Relaxed structures: Pb2Bi2Se5

Biaxial strain was applied to Pb2Bi2Se5 in the (0001) plane. Positive strain is tensile. Indices refer to the conventional cell of the ordered crystal (P-3m1). The atoms and the rest of the lattice relaxed, so that the only stress is the imposed one.

Pb2Bi2Se5 (P-3m1), relaxed in rev-vdW-DF2 (Quantum ESPRESSO):
{"group": "P-3m1", "cell": {"a": 4.246, "c": 16.758}, "sites": [["Bi", "2c", 0, 0, 0.3327], ["Pb", "2d", "1/3", "2/3", 0.1099], ["Se", "1a", 0, 0, 0], ["Se", "2d", "1/3", "2/3", 0.423], ["Se", "2d", "1/3", "2/3", 0.7812]]}

Pb2Bi2Se5 (P-3m1), -2% biaxial strain in the (0001) plane, relaxed in rev-vdW-DF2 (Quantum ESPRESSO):
{"group": "P-3m1", "cell": {"a": 4.162, "c": 17.13}, "sites": [["Bi", "2c", 0, 0, 0.3316], ["Pb", "2d", "1/3", "2/3", 0.1096], ["Se", "1a", 0, 0, 0], ["Se", "2d", "1/3", "2/3", 0.4225], ["Se", "2d", "1/3", "2/3", 0.7816]]}

Pb2Bi2Se5 (P-3m1), -1% biaxial strain in the (0001) plane, relaxed in rev-vdW-DF2 (Quantum ESPRESSO):
{"group": "P-3m1", "cell": {"a": 4.204, "c": 16.945}, "sites": [["Bi", "2c", 0, 0, 0.3321], ["Pb", "2d", "1/3", "2/3", 0.1098], ["Se", "1a", 0, 0, 0], ["Se", "2d", "1/3", "2/3", 0.4228], ["Se", "2d", "1/3", "2/3", 0.7814]]}

Pb2Bi2Se5 (P-3m1), +1% biaxial strain in the (0001) plane, relaxed in rev-vdW-DF2 (Quantum ESPRESSO):
{"group": "P-3m1", "cell": {"a": 4.289, "c": 16.571}, "sites": [["Bi", "2c", 0, 0, 0.3332], ["Pb", "2d", "1/3", "2/3", 0.1101], ["Se", "1a", 0, 0, 0], ["Se", "2d", "1/3", "2/3", 0.4233], ["Se", "2d", "1/3", "2/3", 0.7809]]}

Pb2Bi2Se5 (P-3m1), +2% biaxial strain in the (0001) plane, relaxed in rev-vdW-DF2 (Quantum ESPRESSO):
{"group": "P-3m1", "cell": {"a": 4.332, "c": 16.384}, "sites": [["Bi", "2c", 0, 0, 0.3338], ["Pb", "2d", "1/3", "2/3", 0.1102], ["Se", "1a", 0, 0, 0], ["Se", "2d", "1/3", "2/3", 0.4235], ["Se", "2d", "1/3", "2/3", 0.7807]]}

Pb2Bi2Se5 (P-3m1), +2% biaxial strain in the (0001) plane, other dimensions held, relaxed in rev-vdW-DF2 (Quantum ESPRESSO):
{"group": "P-3m1", "cell": {"a": 4.332, "c": 16.758}, "sites": [["Bi", "2c", 0, 0, 0.3299], ["Pb", "2d", "1/3", "2/3", 0.109], ["Se", "1a", 0, 0, 0], ["Se", "2d", "1/3", "2/3", 0.4181], ["Se", "2d", "1/3", "2/3", 0.7833]]}
